Monoclinic V10CuAg from first principles

V10CuAg was derived from V5Au (Cmmm) by replacing Au by Ag, then replacing 50% of the Ag by Cu in an ordered pattern.

We optimised the atoms and lattice with plane-wave r2SCAN in our DFT code, keeping the symmetry. For comparison we relaxed it with the hybrid HSE06 (our DFT code), PBEsol (our DFT code) and the machine-learned potential PET-MAD-S 1.6.

Computing times, on virtual CPUs of a shared AMD EPYC server
Method | k-points | One run
r2SCAN (our DFT code) | 7×7×5 | 1.7 min on 1 CPU
PBEsol (our DFT code) | 7×7×5 | 78 s on 1 CPU
rMS-RPBEl (VASP) | 7×7×5 | not given
r2SCAN+SOC (our DFT code) | 7×7×5 | 83 s on 4 CPUs
HSE12 (our DFT code) | 7×7×5 | 67 s on 8 CPUs
HSE06 (our DFT code) | 7×7×5 | 62 s on 8 CPUs
PET-MAD-S 1.6 | n/a | under 1 s on 1 CPU
One run is the wall time to compute the 12-atom cell from scratch, at fixed geometry with those k-points, plus any analysis of its bands, orbitals and charges, which differs between methods.

HSE06 tends to make a metal's bands too wide and its moments too large, so a GGA is often nearer to measurement. The density of states is a broadened average over interpolated bands, and can be 20% or more from the value at the Fermi level itself.

The crystal is monoclinic (C2/m). Its primitive cell in POSCAR format:
V10CuAg
1.0
4.3811 0.0007 3.0255
-4.3811 -0.0007 3.0255
2.1895 -6.0765 0
V Cu Ag
10 1 1
Direct
0 0 0
0.5 0.5 0
0.1671 0.8456 0.357
0.6544 0.3329 0.357
0.3456 0.6671 0.643
0.8329 0.1544 0.643
0.3325 0.1675 0.6729
0.8317 0.6683 0.6708
0.6675 0.8325 0.3271
0.1683 0.3317 0.3292
0.5 0 0
0 0.5 0

Property | r2SCAN | HSE06 | PBEsol | PET-MAD-S 1.6
Formation energy (eV/atom) | 0.113 | 0.113 | 0.104 | 0.111
Volume per atom (Å³) | 13.42 | 13.34 | 13.14 | 13.47
Bulk modulus (GPa) | n/a | 185 | 188 | 164
Density of states within 0.4 eV of E_F (states/eV per atom) | 1.04 | 0.65 | 1.10 | n/a
Shear modulus (GPa) | n/a | 56 | 67 | 51
Debye temperature from elasticity (K) | n/a | 397 | 433 | 379

It has no band gap in r2SCAN, and the states at the Fermi level are mainly V d. It has none in HSE12 or HSE06 either.

At 0 K, r2SCAN finds no imaginary vibration at the zone centre. In r2SCAN it is unstable against its elements.